Crystal record: YMnCoGe2 (I-4m2)

This crystal was modelled from YMnNiGe2 (I-4m2) by replacing Ni by Co.

VASP relaxed the cell in PBEsol, with PBE PAW potentials (Mn_pv, Co, Ge_d, Y_sv), a 500 eV cutoff, Gaussian smearing of 0.1 eV. That geometry also served for r2SCAN (GPAW). A copy was also relaxed with the machine-learned potential PET-OMat-S and GAM (VASP).

Computing times, on virtual CPUs of a shared AMD EPYC server
Method | k-points | One run
PBEsol (VASP) | 10×10×10 | not given
GAM (VASP) | 10×10×10 | not given
r2SCAN (GPAW) | 10×10×10 | 13 min on 8 CPUs
PET-OMat-S | n/a | under 1 s on 1 CPU
PBEsol+DMFT (w2dynamics) | 12×12×12 | not given
One run is the wall time to compute the 5-atom cell from scratch, at fixed geometry with those k-points, plus any analysis of its bands, orbitals and charges, which differs between methods. DMFT's k-points and times are for primitive cells, which can have fewer atoms, and one run covers its bands and all the iterations of its loop.

The formation energy's elemental references include antiferromagnetic fcc Mn. GAM is a nonseparable gradient functional of the Minnesota family, made for molecules, including those with transition metals. The density of states is a broadened average over interpolated bands, and can be 20% or more from the value at the Fermi level itself. Bulk YMnCoGe2 was computed with parallel spins. At its relaxed geometry under PBEsol, one antiparallel start ends about 30 meV per magnetic atom higher, and no other order was tried.

Tetragonal, I-4m2 (No. 119), with a = 3.912 Å, c = 10.320 Å
Mn 2d (1/2, 0, 1/4)
Co 2c (0, 1/2, 1/4)
Ge 4e (0, 0, 0.3773)
Y 2a (0, 0, 0)

At 0 K, PET-OMat-S finds no imaginary vibration in a supercell of 40 atoms.

Formation energy (eV/atom): PBEsol gives −0.578, PET-OMat-S gives −0.546
Spin moment per atom (μB): PBEsol gives 0.48, r2SCAN gives 0.72, GAM gives 0.91
Volume per atom (Å³): PBEsol gives 15.79, PET-OMat-S gives 16.58
Bulk modulus (GPa): PET-OMat-S gives 110
Density of states at E_F (states/eV per atom): PBEsol gives 0.97, r2SCAN gives 0.56, GAM gives 0.73

It has no band gap in PBEsol, and the states at the Fermi level are mainly Mn d and Co d. Dynamical mean-field theory (PBEsol+DMFT in w2dynamics; U = 7.3 eV and J = 0.88 eV on Co d; U = 6 eV and J = 0.76 eV on Mn d) describes the paramagnet at 600 K. Such results depend on U and J. The paramagnet is a bad metal, in which d electrons of Mn scatter too strongly to form quasiparticles, so it has no mass enhancement. It has unscreened d moments of up to 2.3 μB.